Hexagonal Al6Ir3Pt from first principles

Al6Ir3Pt was built from Ru6Ir3Pt (P-6m2; itself made from Ru by substitution) by replacing Ru by Al.

How was it computed?
PBEsol: plane-wave DFT, gave the structure
r2SCAN+SOC: meta-GGA DFT, at the PBEsol geometry
PET-OMAD-S: machine-learned potential, relaxed for itself

Computing times, on virtual CPUs of a shared Intel Xeon (Granite Rapids) server
Method | k-points | One run
PBEsol | 13×13×2 | 83 s on 1 CPU
r2SCAN+SOC | 13×13×2 | 11 min on 1 CPU
PET-OMAD-S | n/a | under 1 s on 1 CPU
One run is the wall time to compute the 10-atom cell from scratch, at fixed geometry with those k-points, plus any analysis of its bands, orbitals and charges, which differs between methods.

The density of states is a broadened average over interpolated bands, and can be 20% or more from the value at the Fermi level itself.

Where are the atoms?
The crystal is hexagonal (P-6m2). Its primitive cell in extended XYZ format, in Å:
10
Lattice="2.8239 0 0 -1.412 2.4456 0 0 0 21.5595" pbc="T T T"
Al 0 0 17.374
Al 0 0 4.185
Al 0 1.63 6.498
Al 0 0 8.801
Al 0 0 12.758
Al 0 1.63 15.062
Ir 0 1.63 19.272
Ir 0 1.63 2.288
Ir 0 1.63 10.78
Pt 0 0 0

What does the calculation predict?
Method | Formation energy (eV/atom) | Volume per atom (Å³) | Bulk modulus (GPa) | Density of states at E_F (states/eV per atom)
PBEsol | −0.191 | 14.89 | n/a | 0.66
r2SCAN+SOC | n/a | n/a | n/a | 0.57
PET-OMAD-S | −0.180 | 14.91 | 146 | n/a

It has no band gap in PBEsol, and the states at the Fermi level are mainly Ir d, Pt d and Al p.

What is known of its stability?
At 0 K, PET-OMAD-S finds no imaginary vibration in a supercell of 40 atoms.